Relaxed structures: GeO2

Shear strain was applied to GeO2 between [001] and [010]. The strain is the decrease of the right angle between them, in hundredths of a radian. Only the atoms relaxed in the strained cells.

GeO2 (Pbcn), relaxed in LAK (VASP):
{"group": "Pbcn", "cell": {"a": 4.324, "b": 5.355, "c": 4.805}, "sites": [["Ge", "4c", 0, 0.1579, 0.75], ["O", "8d", 0.231, 0.1136, 0.0798]]}

GeO2 (Pbcn), relaxed in AM05 (SIESTA):
{"group": "Pbcn", "cell": {"a": 4.364, "b": 5.385, "c": 4.829}, "sites": [["Ge", "4c", 0, 0.1614, 0.75], ["O", "8d", 0.2347, 0.1083, 0.0767]]}

GeO2 (Pbcn), +1.8% shear strain between [001] and [010], relaxed in HSE06 (our DFT code):
{"group": "P2_1/c", "cell": {"a": 4.761, "b": 4.307, "c": 5.316, "beta": 91.03}, "sites": [["Ge", "4e", 0.2507, 0.5015, 0.6579], ["O", "4e", 0.0794, 0.731, 0.3866], ["O", "4e", 0.4204, 0.2313, 0.886]]}

GeO2 (Pbcn), +1.8% shear strain between [001] and [010], relaxed in PBEsol (our DFT code):
{"group": "P2_1/c", "cell": {"a": 4.791, "b": 4.326, "c": 5.345, "beta": 91.03}, "sites": [["Ge", "4e", 0.2507, 0.5015, 0.6585], ["O", "4e", 0.0785, 0.7326, 0.3884], ["O", "4e", 0.4212, 0.2326, 0.8879]]}

GeO2 (Pbcn), +1.8% shear strain between [001] and [010], relaxed in r2SCAN (our DFT code):
{"group": "P2_1/c", "cell": {"a": 4.771, "b": 4.31, "c": 5.326, "beta": 91.03}, "sites": [["Ge", "4e", 0.2507, 0.5015, 0.6579], ["O", "4e", 0.0792, 0.7319, 0.3871], ["O", "4e", 0.4206, 0.232, 0.8863]]}

GeO2 (Pbcn), +1.8% shear strain between [001] and [010], relaxed in LAK (VASP):
{"group": "P2_1/c", "cell": {"a": 4.803, "b": 4.324, "c": 5.355, "beta": 91.03}, "sites": [["Ge", "4e", 0.2507, 0.5016, 0.6584], ["O", "4e", 0.0795, 0.7309, 0.3868], ["O", "4e", 0.4202, 0.231, 0.8862]]}

GeO2 (Pbcn), +1.8% shear strain between [001] and [010], relaxed in TM (VASP):
{"group": "P2_1/c", "cell": {"a": 4.793, "b": 4.341, "c": 5.363, "beta": 91.03}, "sites": [["Ge", "4e", 0.2503, 0.5014, 0.6592], ["O", "4e", 0.0783, 0.7333, 0.3887], ["O", "4e", 0.4212, 0.2329, 0.888]]}

GeO2 (Pbcn), +3.6% shear strain between [001] and [010], relaxed in HSE06 (our DFT code):
{"group": "P2_1/c", "cell": {"a": 4.762, "b": 4.307, "c": 5.317, "beta": 92.06}, "sites": [["Ge", "4e", 0.2514, 0.503, 0.6582], ["O", "4e", 0.0792, 0.7309, 0.387], ["O", "4e", 0.4205, 0.2314, 0.8856]]}

GeO2 (Pbcn), +3.6% shear strain between [001] and [010], relaxed in PBEsol (our DFT code):
{"group": "P2_1/c", "cell": {"a": 4.791, "b": 4.326, "c": 5.346, "beta": 92.06}, "sites": [["Ge", "4e", 0.2514, 0.503, 0.6588], ["O", "4e", 0.0783, 0.7326, 0.3887], ["O", "4e", 0.4212, 0.2326, 0.8876]]}

GeO2 (Pbcn), +3.6% shear strain between [001] and [010], relaxed in r2SCAN (our DFT code):
{"group": "P2_1/c", "cell": {"a": 4.771, "b": 4.31, "c": 5.326, "beta": 92.06}, "sites": [["Ge", "4e", 0.2514, 0.503, 0.6582], ["O", "4e", 0.079, 0.7318, 0.3874], ["O", "4e", 0.4206, 0.232, 0.886]]}

GeO2 (Pbcn), +3.6% shear strain between [001] and [010], relaxed in LAK (VASP):
{"group": "P2_1/c", "cell": {"a": 4.804, "b": 4.324, "c": 5.355, "beta": 92.06}, "sites": [["Ge", "4e", 0.2515, 0.5028, 0.6584], ["O", "4e", 0.0795, 0.7308, 0.387], ["O", "4e", 0.4203, 0.2311, 0.8858]]}

GeO2 (Pbcn), +3.6% shear strain between [001] and [010], relaxed in TM (VASP):
{"group": "P2_1/c", "cell": {"a": 4.794, "b": 4.341, "c": 5.364, "beta": 92.06}, "sites": [["Ge", "4e", 0.2513, 0.5091, 0.6593], ["O", "4e", 0.0766, 0.7328, 0.3889], ["O", "4e", 0.42, 0.2337, 0.8873]]}

GeO2 (Pbcn), +5.4% shear strain between [001] and [010], relaxed in HSE06 (our DFT code):
{"group": "P2_1/c", "cell": {"a": 4.763, "b": 4.307, "c": 5.318, "beta": 93.09}, "sites": [["Ge", "4e", 0.2521, 0.5047, 0.6587], ["O", "4e", 0.0789, 0.7307, 0.3873], ["O", "4e", 0.4206, 0.2315, 0.8852]]}

GeO2 (Pbcn), +5.4% shear strain between [001] and [010], relaxed in PBEsol (our DFT code):
{"group": "P2_1/c", "cell": {"a": 4.792, "b": 4.326, "c": 5.347, "beta": 93.09}, "sites": [["Ge", "4e", 0.2521, 0.5045, 0.6593], ["O", "4e", 0.0779, 0.7325, 0.3889], ["O", "4e", 0.4212, 0.2326, 0.8873]]}

GeO2 (Pbcn), +5.4% shear strain between [001] and [010], relaxed in r2SCAN (our DFT code):
{"group": "P2_1/c", "cell": {"a": 4.772, "b": 4.31, "c": 5.328, "beta": 93.09}, "sites": [["Ge", "4e", 0.2521, 0.5046, 0.6587], ["O", "4e", 0.0787, 0.7317, 0.3877], ["O", "4e", 0.4207, 0.232, 0.8856]]}

GeO2 (Pbcn), +5.4% shear strain between [001] and [010], relaxed in LAK (VASP):
{"group": "P2_1/c", "cell": {"a": 4.805, "b": 4.324, "c": 5.356, "beta": 93.09}, "sites": [["Ge", "4e", 0.2521, 0.5044, 0.6583], ["O", "4e", 0.0791, 0.7308, 0.3871], ["O", "4e", 0.4204, 0.2312, 0.8852]]}

GeO2 (Pbcn), +5.4% shear strain between [001] and [010], relaxed in AM05 (SIESTA):
{"group": "P2_1/c", "cell": {"a": 4.83, "b": 4.365, "c": 5.387, "beta": 93.09}, "sites": [["Ge", "4e", 0.2523, 0.5056, 0.6626], ["O", "4e", 0.0754, 0.735, 0.3925], ["O", "4e", 0.4229, 0.2342, 0.8911]]}
